Relaxed structures: MgSc

Films of MgSc with (110) faces were cut to different thicknesses. Each has the bulk's composition, and bare surfaces. The in-plane lattice was held at the bulk's, and all atoms relaxed.

The (110) surface of MgSc (Pm-3m), 7.6 Å film, relaxed in r2SCAN:
6
Lattice="3.5981 0 0 0 5.0885 0 0 0 18.0385" pbc="T T F"
Mg 0 2.544 6.447
Sc 1.799 0 6.607
Mg 0 0 9.019
Sc 1.799 2.544 9.019
Sc 1.799 0 11.432
Mg 0 2.544 11.591

The (110) surface of MgSc (Pm-3m), 7.6 Å film, relaxed in r2SCAN+rVV10:
6
Lattice="3.5896 0 0 0 5.0764 0 0 0 18.0385" pbc="T T F"
Mg 0 2.538 6.447
Sc 1.795 0 6.608
Mg 0 0 9.019
Sc 1.795 2.538 9.019
Sc 1.795 0 11.43
Mg 0 2.538 11.592

The (110) surface of MgSc (Pm-3m), 10.1 Å film, relaxed in r2SCAN:
8
Lattice="3.5981 0 0 0 5.0885 0 0 0 20.5578" pbc="T T F"
Mg 0 2.544 6.226
Sc 1.799 0 6.723
Sc 1.799 2.544 8.783
Mg 0 0 9.212
Mg 0 2.544 11.346
Sc 1.799 0 11.774
Sc 1.799 2.544 13.835
Mg 0 0 14.332

The (110) surface of MgSc (Pm-3m), 10.1 Å film, relaxed in r2SCAN+rVV10:
8
Lattice="3.5896 0 0 0 5.0764 0 0 0 20.5578" pbc="T T F"
Mg 0 2.538 6.219
Sc 1.795 0 6.73
Sc 1.795 2.538 8.782
Mg 0 0 9.218
Mg 0 2.538 11.34
Sc 1.795 0 11.776
Sc 1.795 2.538 13.828
Mg 0 0 14.338

The (110) surface of MgSc (Pm-3m), 12.6 Å film, relaxed in r2SCAN:
10
Lattice="3.5981 0 0 0 5.0885 0 0 0 23.0771" pbc="T T F"
Mg 0 2.544 6.326
Sc 1.799 0 6.64
Sc 1.799 2.544 8.888
Mg 0 0 9.077
Sc 1.799 0 11.539
Mg 0 2.544 11.539
Mg 0 0 14
Sc 1.799 2.544 14.189
Sc 1.799 0 16.437
Mg 0 2.544 16.751

The (110) surface of MgSc (Pm-3m), 12.6 Å film, relaxed in r2SCAN+rVV10:
10
Lattice="3.5896 0 0 0 5.0764 0 0 0 23.0771" pbc="T T F"
Mg 0 2.538 6.327
Sc 1.795 0 6.651
Sc 1.795 2.538 8.893
Mg 0 0 9.084
Sc 1.795 0 11.539
Mg 0 2.538 11.539
Mg 0 0 13.993
Sc 1.795 2.538 14.184
Sc 1.795 0 16.427
Mg 0 2.538 16.75

The (110) surface of MgSc (Pm-3m), 15.1 Å film, relaxed in r2SCAN:
12
Lattice="3.5981 0 0 0 5.0885 0 0 0 25.5963" pbc="T T F"
Mg 0 2.544 6.293
Sc 1.799 0 6.635
Sc 1.799 2.544 8.852
Mg 0 0 9.092
Mg 0 2.544 11.445
Sc 1.799 0 11.584
Sc 1.799 2.544 14.013
Mg 0 0 14.152
Mg 0 2.544 16.504
Sc 1.799 0 16.744
Sc 1.799 2.544 18.961
Mg 0 0 19.303

The (110) surface of MgSc (Pm-3m), 15.1 Å film, relaxed in PBEsol:
12
Lattice="3.5628 0 0 0 5.0385 0 0 0 25.5963" pbc="T T F"
Mg 0 2.519 6.291
Sc 1.781 0 6.748
Sc 1.781 2.519 8.831
Mg 0 0 9.172
Mg 0 2.519 11.415
Sc 1.781 0 11.644
Sc 1.781 2.519 13.952
Mg 0 0 14.181
Mg 0 2.519 16.425
Sc 1.781 0 16.765
Sc 1.781 2.519 18.849
Mg 0 0 19.305

The (110) surface of MgSc (Pm-3m), 15.1 Å film, relaxed in r2SCAN+rVV10:
12
Lattice="3.5896 0 0 0 5.0764 0 0 0 25.5963" pbc="T T F"
Mg 0 2.538 6.295
Sc 1.795 0 6.648
Sc 1.795 2.538 8.858
Mg 0 0 9.103
Mg 0 2.538 11.445
Sc 1.795 0 11.588
Sc 1.795 2.538 14.008
Mg 0 0 14.151
Mg 0 2.538 16.494
Sc 1.795 0 16.739
Sc 1.795 2.538 18.948
Mg 0 0 19.301
